Relaxed structures: Hf2NTe

In Hf2NTe, every Hf atom was replaced by Ti, Zr or Sn. Each began in the structure of Hf2NTe, and the atoms and the lattice relaxed within its symmetry.

Ti2NTe (Pmm2), held on the lattice of Hf2NTe, spin-polarized, relaxed in PBE (GPAW):
{"group": "Pmm2", "cell": {"a": 3.263, "b": 3.401, "c": 6.484}, "sites": [["N", "1d", 0.5, 0.5, 0.4834], ["Te", "1c", 0.5, 0, 0.995], ["Ti", "1a", 0, 0, 0.5913], ["Ti", "1b", 0, 0.5, 0.2637]]}
